ScSiIO6 (P312)

ScSiIO6 was built from GaPbIO6 (P312) by replacing Ga by Sc, then replacing Pb by Si.

The geometry is from r2SCAN (VASP, 520 eV cutoff) under symmetry constraints. Single-point runs followed with the hybrid HSE06 (VASP). Values from PBEsol (GPAW) follow a separate relaxation.

Computing times, on virtual CPUs of a shared Intel Xeon server
Method | k-points | One run
r2SCAN (VASP) | 5×5×5 | not given
PBEsol (GPAW) | 5×5×5 | 2.3 min on 2 CPUs
mBJ (VASP) | 5×5×5 | not given
MS-B86bl (VASP) | 5×5×5 | not given
HSE06 (VASP) | 3×3×3 | not given
M05 (VASP) | 3×3×3 | not given
HSE06+BSE (VASP) | 6×6×5 | not given
One run is the wall time to compute the 9-atom cell from scratch, at fixed geometry with those k-points, plus any analysis of its bands, orbitals and charges, which differs between methods. The time of a method with +BSE in its name includes its semilocal bands and screening, but not the run whose gap it borrows.

A machine-learned potential finds that this structure, once disturbed, distorts and gains at least 290 meV per atom. Spin-orbit coupling is left out of the properties listed below, though the crystal holds I. The formation energy's elemental references include the I2 molecule. Optical values are for the mean permittivity over polarisations, from direct transitions, broadened by 0.1 eV or more, and lack excitons, local fields and phonons. They have a k-mesh of their own (8×8×8), which can leave them a few per cent off. For HSE06 they come from the transitions of r2SCAN, all moved by the difference between the direct gaps, which can jump by a few tenths of an eV where that gap changes its k-point or its bands. The onset of absorption is not the band gap. In tests on known crystals, it was typically 23% too low in PBEsol and 8% too low in r2SCAN, but 9% too high with the hybrid HSE06. In tests on transparent crystals, the index at 589 nm was typically 11% too high in PBEsol and 6% too high in r2SCAN, and 3 or 4% off with the hybrid HSE06.

The crystal is trigonal (P312). Its primitive cell in POSCAR format:
ScSiIO6
1.0
5.1098 0 0
-2.5549 4.4252 0
0 0 4.2176
O Sc I Si
6 1 1 1
Direct
0.2986 0.9947 0.766
0.0053 0.3039 0.766
0.6961 0.7014 0.766
0.0053 0.7014 0.234
0.6961 0.9947 0.234
0.2986 0.3039 0.234
0.3333 0.6667 0.5
0.6667 0.3333 0.5
0 0 0

At 0 K, PBEsol in the program VASP finds it unstable, with imaginary vibration at the zone centre (down to 140i cm⁻¹).

Property | r2SCAN | HSE06 | PBEsol
Band gap (eV) | 1.74 | 2.31 | 1.55
Formation energy (eV/atom) | −1.813 | n/a | −1.738
Volume per atom (Å³) | 10.60 | n/a | 10.67
Onset of strong absorption (10 per μm), in eV | 2.31 | 2.86 | 2.06
Reflectance at 589 nm (%) | 29.1 | 22.9 | 35.5

In r2SCAN the gap is indirect; the valence edge is mainly O p. M05 typically makes a semiconductor's gap 0.8 eV too wide. The hybrid M05 in the program VASP disagrees on the band gap, giving 3.45 eV.